Relaxed structures: BaNaP6

In BaNaP6, one Na atom in 4 was replaced by Hf or Ta. All runs used one cell of 32 atoms, in which the atoms and the lattice relaxed.

BaNaP6 (Cm), relaxed in PBE (GPAW):
{"group": "Cm", "cell": {"a": 9.553, "b": 7.081, "c": 6.135, "beta": 113.28}, "sites": [["Ba", "2a", 0.3417, 0, 0.1312], ["Na", "2a", 0.1522, 0.5, 0.8266], ["P", "2a", 0.0141, 0, 0.3322], ["P", "2a", 0.488, 0.5, 0.6834], ["P", "4b", 0.1493, 0.2554, 0.3405], ["P", "4b", 0.3527, 0.2452, 0.6728]]}

Hf substituting for Na in BaNaP6 (Cm), 1 in 4, relaxed in PBE (GPAW):
32
Lattice="-2.3155 7.2363 5.6898 -2.3155 -7.2363 5.6898 9.2847 0 -0.0182" pbc="T T T"
P 0.803 -1.795 1.643
P -0.494 0 1.593
P 0.803 1.795 1.643
P 4.943 -1.653 1.713
P 4.943 1.653 1.713
Hf 2.75 0 1.808
P 6.362 -1.792 3.451
P 7.604 0 3.525
P 6.362 1.792 3.451
P 1.84 -1.691 3.637
P 1.84 1.691 3.637
P 3.026 -3.603 3.765
P 3.026 3.603 3.765
Ba -0.581 -3.41 4.878
Ba -0.581 3.41 4.878
Ba 4.267 0 5.135
Na 5.121 -3.723 6.756
Na 5.121 3.723 6.756
Na 0.498 0 7.022
P 1.659 -3.572 7.419
P 1.659 3.572 7.419
P -1.767 -1.882 7.618
P 2.981 -1.83 7.581
P -2.888 0 7.624
P 2.981 1.83 7.581
P -1.767 1.882 7.618
P -0.62 -1.894 9.519
P 4.09 -1.868 9.509
P -0.62 1.894 9.519
P 4.09 1.868 9.509
P 5.259 0 9.571
Ba 1.753 0 10.528

Ta substituting for Na in BaNaP6 (Cm), 1 in 4, relaxed in PBE (GPAW):
32
Lattice="-2.2861 7.2457 5.8479 -2.2861 -7.2457 5.8479 9.1936 0 -0.0049" pbc="T T T"
P 0.963 -1.718 1.623
P -0.444 0 1.597
P 0.963 1.718 1.623
P 4.815 -1.6 1.838
P 4.815 1.6 1.838
Ta 2.785 0 2.166
P 6.349 -1.794 3.48
P 7.582 0 3.534
P 6.349 1.794 3.48
P 1.811 -1.727 3.714
P 1.811 1.727 3.714
P 3.006 -3.645 3.83
P 3.006 3.645 3.83
Ba -0.611 -3.442 5.035
Ba -0.611 3.442 5.035
Ba 4.324 0 5.317
Na 5.125 -3.739 7.098
Na 5.125 3.739 7.098
Na 0.518 0 7.345
P 1.623 -3.586 7.621
P 1.623 3.586 7.621
P 2.967 -1.872 7.746
P 2.967 1.872 7.746
P -1.76 -1.889 7.813
P -2.87 0 7.848
P -1.76 1.889 7.813
P -0.637 -1.904 9.731
P 3.975 -1.853 9.736
P -0.637 1.904 9.731
P 3.975 1.853 9.736
P 5.153 0 9.79
Ba 1.643 0 10.924
